Relaxed structures: Hf2TaNbC4

Biaxial strain was applied to Hf2TaNbC4 in the (001) plane. Positive strain is tensile. Indices refer to the conventional cell of the ordered crystal (C2/m). The atoms and the rest of the lattice relaxed, so that the only stress is the imposed one.

Hf2TaNbC4 (C2/m), relaxed in r2SCAN (VASP):
{"group": "C2/m", "cell": {"a": 10.686, "b": 3.21, "c": 5.565, "beta": 100.01}, "sites": [["C", "4i", 0.1207, 0.5, 0.3754], ["C", "4i", 0.1216, 0, 0.8721], ["Hf", "4i", 0.2498, 0, 0.2494], ["Nb", "2b", 0, 0.5, 0], ["Ta", "2c", 0, 0, 0.5]]}

Hf2TaNbC4 (C2/m), relaxed in PBEsol (VASP):
{"group": "C2/m", "cell": {"a": 10.622, "b": 3.19, "c": 5.53, "beta": 100.01}, "sites": [["C", "4i", 0.1206, 0.5, 0.3749], ["C", "4i", 0.1213, 0, 0.8725], ["Hf", "4i", 0.2498, 0, 0.2495], ["Nb", "2b", 0, 0.5, 0], ["Ta", "2c", 0, 0, 0.5]]}

Hf2TaNbC4 (C2/m), -3% biaxial strain in the (001) plane, relaxed in r2SCAN (VASP):
{"group": "C2/m", "cell": {"a": 10.365, "b": 3.114, "c": 5.652, "beta": 100.08}, "sites": [["C", "4i", 0.121, 0.5, 0.3758], ["C", "4i", 0.1215, 0, 0.8725], ["Hf", "4i", 0.2496, 0, 0.2494], ["Nb", "2b", 0, 0.5, 0], ["Ta", "2c", 0, 0, 0.5]]}

Hf2TaNbC4 (C2/m), -3% biaxial strain in the (001) plane, relaxed in PBEsol (VASP):
{"group": "C2/m", "cell": {"a": 10.304, "b": 3.094, "c": 5.62, "beta": 100.24}, "sites": [["C", "4i", 0.1209, 0.5, 0.3752], ["C", "4i", 0.1213, 0, 0.8728], ["Hf", "4i", 0.2497, 0, 0.2495], ["Nb", "2b", 0, 0.5, 0], ["Ta", "2c", 0, 0, 0.5]]}

Hf2TaNbC4 (C2/m), -1.5% biaxial strain in the (001) plane, relaxed in r2SCAN (VASP):
{"group": "C2/m", "cell": {"a": 10.525, "b": 3.162, "c": 5.606, "beta": 100.01}, "sites": [["C", "4i", 0.1209, 0.5, 0.3756], ["C", "4i", 0.1216, 0, 0.8723], ["Hf", "4i", 0.2497, 0, 0.2494], ["Nb", "2b", 0, 0.5, 0], ["Ta", "2c", 0, 0, 0.5]]}

Hf2TaNbC4 (C2/m), -1.5% biaxial strain in the (001) plane, relaxed in PBEsol (VASP):
{"group": "C2/m", "cell": {"a": 10.463, "b": 3.142, "c": 5.573, "beta": 100.1}, "sites": [["C", "4i", 0.1208, 0.5, 0.375], ["C", "4i", 0.1212, 0, 0.8726], ["Hf", "4i", 0.2497, 0, 0.2495], ["Nb", "2b", 0, 0.5, 0], ["Ta", "2c", 0, 0, 0.5]]}

Hf2TaNbC4 (C2/m), +1.5% biaxial strain in the (001) plane, relaxed in r2SCAN (VASP):
{"group": "C2/m", "cell": {"a": 10.846, "b": 3.259, "c": 5.527, "beta": 100.09}, "sites": [["C", "4i", 0.1206, 0.5, 0.3752], ["C", "4i", 0.1217, 0, 0.8719], ["Hf", "4i", 0.2499, 0, 0.2493], ["Nb", "2b", 0, 0.5, 0], ["Ta", "2c", 0, 0, 0.5]]}

Hf2TaNbC4 (C2/m), +1.5% biaxial strain in the (001) plane, relaxed in PBEsol (VASP):
{"group": "C2/m", "cell": {"a": 10.782, "b": 3.238, "c": 5.49, "beta": 99.99}, "sites": [["C", "4i", 0.1205, 0.5, 0.3748], ["C", "4i", 0.1213, 0, 0.8723], ["Hf", "4i", 0.2498, 0, 0.2494], ["Nb", "2b", 0, 0.5, 0], ["Ta", "2c", 0, 0, 0.5]]}

Hf2TaNbC4 (C2/m), +3% biaxial strain in the (001) plane, relaxed in r2SCAN (VASP):
{"group": "C2/m", "cell": {"a": 11.006, "b": 3.307, "c": 5.492, "beta": 100.24}, "sites": [["C", "4i", 0.1204, 0.5, 0.3751], ["C", "4i", 0.1217, 0, 0.8716], ["Hf", "4i", 0.25, 0, 0.2493], ["Nb", "2b", 0, 0.5, 0], ["Ta", "2c", 0, 0, 0.5]]}

Hf2TaNbC4 (C2/m), +3% biaxial strain in the (001) plane, relaxed in PBEsol (VASP):
{"group": "C2/m", "cell": {"a": 10.941, "b": 3.286, "c": 5.452, "beta": 100.03}, "sites": [["C", "4i", 0.1203, 0.5, 0.3746], ["C", "4i", 0.1213, 0, 0.872], ["Hf", "4i", 0.2498, 0, 0.2494], ["Nb", "2b", 0, 0.5, 0], ["Ta", "2c", 0, 0, 0.5]]}

Hf2TaNbC4 (C2/m), +3% biaxial strain in the (001) plane, other dimensions held, relaxed in r2SCAN (VASP):
{"group": "C2/m", "cell": {"a": 11.006, "b": 3.307, "c": 5.57, "beta": 100.31}, "sites": [["C", "4i", 0.1203, 0.5, 0.3753], ["C", "4i", 0.1217, 0, 0.8715], ["Hf", "4i", 0.25, 0.5, 0.7508], ["Nb", "2b", 0, 0.5, 0], ["Ta", "2c", 0, 0, 0.5]]}

Hf2TaNbC4 (C2/m), +3% biaxial strain in the (001) plane, other dimensions held, relaxed in PBEsol (VASP):
{"group": "C2/m", "cell": {"a": 10.941, "b": 3.286, "c": 5.535, "beta": 100.3}, "sites": [["C", "4i", 0.1202, 0.5, 0.3748], ["C", "4i", 0.1212, 0, 0.872], ["Hf", "4i", 0.2499, 0, 0.2494], ["Nb", "2b", 0, 0.5, 0], ["Ta", "2c", 0, 0, 0.5]]}
